Relaxed structures: SrPd2P4

Films of SrPd2P4 with (100) faces were cut to different thicknesses. Each has the bulk's composition, and bare surfaces. Indices refer to the conventional cell of the ordered crystal (I4/mmm). The in-plane lattice was held at the bulk's, and all atoms relaxed.

The (100) surface of SrPd2P4 (I4/mmm), 3.4 Å film, relaxed in r2SCAN:
7
Lattice="5.6603 0 0 0 6.9249 0 0 0 16.0759" pbc="T T F"
P 0 3.462 6.47
Pd 1.415 0 8.038
Pd 4.245 0 8.038
P 0 1.889 8.038
Sr 2.83 3.462 8.038
P 0 5.036 8.038
P 0 3.462 9.606

The (100) surface of SrPd2P4 (I4/mmm), 3.4 Å film, relaxed in PBEsol:
7
Lattice="5.6042 0 0 0 6.8831 0 0 0 16.0759" pbc="T T F"
P 0 3.442 6.469
Pd 1.411 0 8.038
Pd 4.193 0 8.038
P 0 1.864 8.038
Sr 2.802 3.442 8.038
P 0 5.019 8.038
P 0 3.442 9.607

The (100) surface of SrPd2P4 (I4/mmm), 6.9 Å film, relaxed in r2SCAN:
14
Lattice="5.6603 0 0 0 6.9249 0 0 0 19.5175" pbc="T T F"
P 0 3.462 6.457
P 0 1.917 7.994
Sr 2.83 3.462 8.025
P 0 5.008 7.994
Pd 1.341 0 8.274
Pd 4.319 0 8.274
P 0 3.462 9.546
P 2.83 0 9.972
Pd 1.489 3.462 11.243
Pd 4.171 3.462 11.243
Sr 0 0 11.492
P 2.83 1.545 11.523
P 2.83 5.38 11.523
P 2.83 0 13.06

The (100) surface of SrPd2P4 (I4/mmm), 6.9 Å film, relaxed in PBEsol:
14
Lattice="5.6042 0 0 0 6.8831 0 0 0 19.5175" pbc="T T F"
P 0 3.442 6.462
P 0 1.891 7.996
Sr 2.802 3.442 8.034
P 0 4.992 7.996
Pd 1.337 0 8.269
Pd 4.267 0 8.269
P 0 3.442 9.545
P 2.802 0 9.973
Pd 1.465 3.442 11.249
Pd 4.139 3.442 11.249
Sr 0 0 11.483
P 2.802 1.55 11.521
P 2.802 5.333 11.521
P 2.802 0 13.056

The (100) surface of SrPd2P4 (I4/mmm), 10.3 Å film, relaxed in r2SCAN:
21
Lattice="5.6603 0 0 0 6.9249 0 0 0 22.959" pbc="T T F"
P 0 3.462 6.409
P 0 1.936 7.967
P 0 4.989 7.967
Sr 2.83 3.462 8.111
Pd 1.337 0 8.265
Pd 4.323 0 8.265
P 0 3.462 9.529
P 2.83 0 9.948
Sr 0 0 11.48
P 2.83 1.558 11.48
Pd 1.412 3.462 11.48
Pd 4.248 3.462 11.48
P 2.83 5.367 11.48
P 2.83 0 13.011
P 0 3.462 13.43
Pd 1.337 0 14.694
Pd 4.323 0 14.694
Sr 2.83 3.462 14.848
P 0 1.936 14.992
P 0 4.989 14.992
P 0 3.462 16.55

The (100) surface of SrPd2P4 (I4/mmm), 10.3 Å film, relaxed in PBEsol:
21
Lattice="5.6042 0 0 0 6.8831 0 0 0 22.959" pbc="T T F"
P 0 3.442 6.421
P 0 1.912 7.98
P 0 4.971 7.98
Sr 2.802 3.442 8.126
Pd 1.333 0 8.265
Pd 4.271 0 8.265
P 0 3.442 9.544
P 2.802 0 9.954
Sr 0 0 11.48
P 2.802 1.559 11.48
Pd 1.395 3.442 11.48
Pd 4.21 3.442 11.48
P 2.802 5.324 11.48
P 2.802 0 13.005
P 0 3.442 13.415
Pd 1.333 0 14.694
Pd 4.271 0 14.694
Sr 2.802 3.442 14.833
P 0 1.912 14.979
P 0 4.971 14.979
P 0 3.442 16.538

The (100) surface of SrPd2P4 (I4/mmm), 13.8 Å film, relaxed in r2SCAN:
28
Lattice="5.6603 0 0 0 6.9249 0 0 0 26.4006" pbc="T T F"
P 0 3.462 6.424
P 0 1.935 7.976
P 0 4.99 7.976
Sr 2.83 3.462 8.11
Pd 1.33 0 8.278
Pd 4.33 0 8.278
P 0 3.462 9.532
P 2.83 0 9.94
P 2.83 1.55 11.478
Pd 1.42 3.462 11.473
Pd 4.24 3.462 11.473
P 2.83 5.375 11.478
Sr 0 0 11.558
P 2.83 0 13.004
P 0 3.462 13.396
Sr 2.83 3.462 14.843
Pd 1.41 0 14.928
Pd 4.251 0 14.928
P 0 1.913 14.923
P 0 5.012 14.923
P 0 3.462 16.461
P 2.83 0 16.869
Pd 1.5 3.462 18.123
Pd 4.161 3.462 18.123
Sr 0 0 18.29
P 2.83 1.528 18.425
P 2.83 5.397 18.425
P 2.83 0 19.976

The (100) surface of SrPd2P4 (I4/mmm), 13.8 Å film, relaxed in PBEsol:
28
Lattice="5.6042 0 0 0 6.8831 0 0 0 26.4006" pbc="T T F"
P 0 3.442 6.449
P 0 1.912 8
P 0 4.972 8
Sr 2.802 3.442 8.14
Pd 1.325 0 8.291
Pd 4.279 0 8.291
P 0 3.442 9.556
P 2.802 0 9.957
P 2.802 1.549 11.49
Pd 1.405 3.442 11.479
Pd 4.2 3.442 11.479
P 2.802 5.335 11.49
Sr 0 0 11.566
P 2.802 0 13.016
P 0 3.442 13.385
Sr 2.802 3.442 14.834
Pd 1.397 0 14.922
Pd 4.207 0 14.922
P 0 1.893 14.911
P 0 4.99 14.911
P 0 3.442 16.444
P 2.802 0 16.844
Pd 1.477 3.442 18.11
Pd 4.127 3.442 18.11
Sr 0 0 18.26
P 2.802 1.53 18.401
P 2.802 5.353 18.401
P 2.802 0 19.952
